Relaxed structures: Ta7Nb7V7C13P

A second P atom was put on C sites at different distances from the first, in P-doped TaNbVC2. All runs used one cell of 35 atoms, in which the atoms and the lattice relaxed.

Ta7Nb7V7C13P (R3), relaxed in r2SCAN:
{"group": "R3", "cell": {"a": 8.269, "c": 21.71}, "sites": [["C", "3a", 0, 0, 0.7541], ["C", "9b", 0.0474, 0.2349, 0.1988], ["C", "9b", 0.0482, 0.2429, 0.4213], ["C", "9b", 0.1412, 0.711, 0.5316], ["C", "9b", 0.149, 0.7199, 0.7532], ["Nb", "3a", 0, 0, 0.3722], ["Nb", "9b", 0.0477, 0.2374, 0.0328], ["Nb", "9b", 0.1434, 0.7149, 0.3665], ["P", "3a", 0, 0, 0.5217], ["Ta", "3a", 0, 0, 0.9178], ["Ta", "9b", 0.0507, 0.2506, 0.5879], ["Ta", "9b", 0.1448, 0.7149, 0.9204], ["V", "3a", 0, 0, 0.1432], ["V", "9b", 0.0478, 0.2378, 0.809], ["V", "9b", 0.1175, 0.7224, 0.1423]]}

Ta7Nb7V7C13P (R3), relaxed in PBEsol:
{"group": "R3", "cell": {"a": 8.217, "c": 21.552}, "sites": [["C", "3a", 0, 0, 0.2455], ["C", "9b", 0.0444, 0.8082, 0.1353], ["C", "9b", 0.0539, 0.8166, 0.9135], ["C", "9b", 0.1395, 0.4247, 0.2446], ["C", "9b", 0.1455, 0.432, 0.4682], ["Nb", "3a", 0, 0, 0.6275], ["Nb", "9b", 0.0482, 0.8102, 0.2999], ["Nb", "9b", 0.1436, 0.4286, 0.6338], ["P", "3a", 0, 0, 0.4793], ["Ta", "3a", 0, 0, 0.0819], ["Ta", "9b", 0.048, 0.8112, 0.7463], ["Ta", "9b", 0.1338, 0.4166, 0.0789], ["V", "3a", 0, 0, 0.8571], ["V", "9b", 0.0559, 0.7839, 0.5248], ["V", "9b", 0.1431, 0.4287, 0.8575]]}

Ta7Nb7V7C12P2 (P1), close pair, relaxed in r2SCAN:
35
Lattice="-1.5802 -8.1816 -0.0215 6.3056 -5.4515 -0.0116 1.5778 -4.5255 7.2482" pbc="T T T"
V 4.711 -13.624 -0.018
V 1.206 -8.188 -0.017
V 5.094 -8.15 -0.005
V -0.004 -5.456 -0.012
V 3.149 -5.247 0.008
P 3.157 -9.042 0.933
C 4.72 -11.828 1.184
C -0.058 -9.101 1.224
C 1.521 -6.334 1.193
C 4.787 -6.327 1.207
C 0.044 -3.652 1.228
C 3.16 -3.604 1.221
Nb 3.159 -12.717 2.376
Nb 1.504 -10.036 2.413
Nb 4.795 -10.03 2.406
Nb -0.018 -7.269 2.389
Nb 6.311 -7.26 2.408
Nb 3.145 -7.149 2.367
Nb 1.576 -4.539 2.369
Ta 4.735 -13.74 4.842
Ta -0.002 -10.897 4.85
Ta 3.084 -10.855 4.802
Ta 6.374 -10.849 4.796
Ta 1.588 -8.165 4.839
Ta 4.72 -8.169 4.837
Ta 3.151 -5.443 4.829
C 3.099 -14.56 5.994
C 6.351 -14.551 6.006
C 1.531 -11.78 5.984
C 3.156 -9.059 6.017
C 6.301 -9.1 5.999
C 1.631 -6.33 5.988
P 4.722 -11.847 6.281
V 4.733 -15.645 7.206
V 3.169 -7.26 7.231

Ta7Nb7V7C12P2 (P1), close pair, relaxed in PBEsol:
35
Lattice="-1.5691 -8.1325 -0.0186 6.2668 -5.4198 -0.0103 1.5679 -4.5011 7.1915" pbc="T T T"
V 1.193 -8.14 -0.015
V 5.071 -8.11 -0.005
V -0.003 -5.424 -0.01
V 6.247 -5.41 -0.002
V 3.127 -5.207 0.018
P 3.139 -8.992 0.906
C 4.695 -11.76 1.174
C -0.064 -9.051 1.214
C 1.52 -6.297 1.172
C 4.748 -6.288 1.185
C 0.052 -3.635 1.219
C 3.14 -3.577 1.216
Nb 3.127 -7.111 2.334
Nb 3.14 -12.642 2.357
Nb 1.498 -9.97 2.391
Nb 4.765 -9.973 2.381
Nb -0.016 -7.225 2.366
Nb 6.267 -7.22 2.387
Nb 1.57 -4.514 2.356
Ta 4.706 -13.654 4.816
Ta -0.005 -10.831 4.808
Ta 3.068 -10.792 4.772
Ta 6.333 -10.795 4.763
Ta 1.579 -8.119 4.804
Ta 4.691 -8.122 4.8
Ta 3.137 -5.41 4.791
C 1.516 -11.709 5.944
C 1.628 -6.292 5.949
C 3.09 -14.474 5.969
C 6.307 -14.466 5.981
C 6.261 -9.054 5.955
C 3.135 -9.006 5.979
P 4.694 -11.776 6.263
V 4.706 -15.561 7.144
V 3.155 -7.219 7.181

Ta7Nb7V7C12P2 (P1), middle pair, relaxed in r2SCAN:
35
Lattice="-1.5626 -8.1878 -0.0015 6.3103 -5.47 -0.0148 1.5688 -4.5486 7.2811" pbc="T T T"
V 3.169 -10.936 -0.01
V 4.893 -8.325 -0.001
V 1.608 -8.186 0.004
V 3.121 -5.288 0.037
V 6.129 -5.34 -0.013
P -0.06 -9.132 1.132
C 4.722 -11.832 1.198
C 3.179 -9.122 1.203
C 4.716 -6.353 1.2
C 1.581 -6.34 1.211
C 0.033 -3.686 1.219
C 3.163 -3.623 1.227
Nb 3.157 -7.274 2.339
Nb 3.154 -12.749 2.399
Nb 1.682 -10.052 2.45
Nb 4.732 -10.026 2.353
Nb 0.02 -7.164 2.446
Nb 1.592 -4.543 2.41
Nb 6.191 -7.364 2.466
Ta 4.727 -13.779 4.812
Ta 3.054 -10.877 4.811
Ta 6.438 -10.846 4.78
Ta 0.014 -10.909 4.915
Ta 1.589 -8.179 4.874
Ta 4.714 -8.207 4.867
Ta 3.157 -5.47 4.955
C 6.329 -14.572 6.045
C 3.141 -9.127 6.031
C 6.275 -9.064 6.038
C 3.173 -14.596 6.05
C 1.57 -11.809 6.059
P 4.807 -11.8 6.114
C 1.588 -6.389 6.062
V 3.184 -7.477 7.246
V 1.579 -9.997 7.277

Ta7Nb7V7C12P2 (P1), middle pair, relaxed in PBEsol:
35
Lattice="-1.5529 -8.1288 -0.0004 6.2655 -5.4296 -0.011 1.5602 -4.517 7.2353" pbc="T T T"
V 3.145 -10.855 -0.007
V 4.862 -8.256 0.02
V 1.582 -8.132 0
V 0.01 -5.41 -0.001
V 3.105 -5.246 0.043
P -0.063 -9.069 1.142
C 4.692 -11.745 1.186
C 3.157 -9.053 1.186
C 1.569 -6.294 1.193
C 4.679 -6.317 1.179
C 0.036 -3.658 1.213
C 3.144 -3.591 1.217
Nb 4.699 -9.954 2.341
Nb 3.13 -7.222 2.319
Nb 3.139 -12.66 2.375
Nb 1.677 -9.979 2.439
Nb 0.019 -7.106 2.431
Nb 1.586 -4.507 2.389
Nb 6.138 -7.316 2.46
Ta 6.397 -10.765 4.749
Ta 4.694 -13.682 4.786
Ta 3.031 -10.803 4.781
Ta 4.677 -8.148 4.84
Ta 0.015 -10.83 4.884
Ta 1.572 -8.119 4.85
Ta 3.138 -5.432 4.916
C 3.147 -14.488 6.03
C 6.283 -14.467 6.024
C 1.559 -11.731 6.038
C 3.119 -9.065 6.004
C 6.23 -9 6.008
C 1.583 -6.336 6.043
P 4.775 -11.714 6.087
V 7.657 -9.829 7.204
V 3.157 -7.415 7.193

Ta7Nb7V7C12P2 (R3), far pair, relaxed in r2SCAN:
{"group": "R3", "cell": {"a": 8.355, "c": 21.769}, "sites": [["C", "9b", 0.0437, 0.8028, 0.7063], ["C", "9b", 0.0519, 0.8183, 0.4855], ["C", "9b", 0.1357, 0.4261, 0.8172], ["C", "9b", 0.151, 0.4329, 0.0379], ["Nb", "3a", 0, 0, 0.1984], ["Nb", "9b", 0.052, 0.8007, 0.8738], ["Nb", "9b", 0.1451, 0.4309, 0.2068], ["P", "3a", 0, 0, 0.048], ["P", "3a", 0, 0, 0.8084], ["Ta", "3a", 0, 0, 0.6594], ["Ta", "9b", 0.0474, 0.8114, 0.3173], ["Ta", "9b", 0.1333, 0.4143, 0.6498], ["V", "3a", 0, 0, 0.4286], ["V", "9b", 0.0571, 0.7865, 0.096], ["V", "9b", 0.1179, 0.3943, 0.4284]]}

Ta7Nb7V7C12P2 (R3), far pair, relaxed in PBEsol:
{"group": "R3", "cell": {"a": 8.303, "c": 21.594}, "sites": [["C", "9b", 0.0439, 0.8039, 0.9928], ["C", "9b", 0.0522, 0.8192, 0.7713], ["C", "9b", 0.1369, 0.4269, 0.1023], ["C", "9b", 0.1518, 0.4332, 0.3237], ["Nb", "3a", 0, 0, 0.4841], ["Nb", "9b", 0.0517, 0.8008, 0.1591], ["Nb", "9b", 0.1449, 0.4302, 0.4924], ["P", "3a", 0, 0, 0.0933], ["P", "3a", 0, 0, 0.3353], ["Ta", "3a", 0, 0, 0.9447], ["Ta", "9b", 0.0481, 0.8113, 0.603], ["Ta", "9b", 0.1339, 0.4152, 0.9358], ["V", "3a", 0, 0, 0.7143], ["V", "9b", 0.0569, 0.7855, 0.3822], ["V", "9b", 0.1179, 0.3945, 0.7136]]}
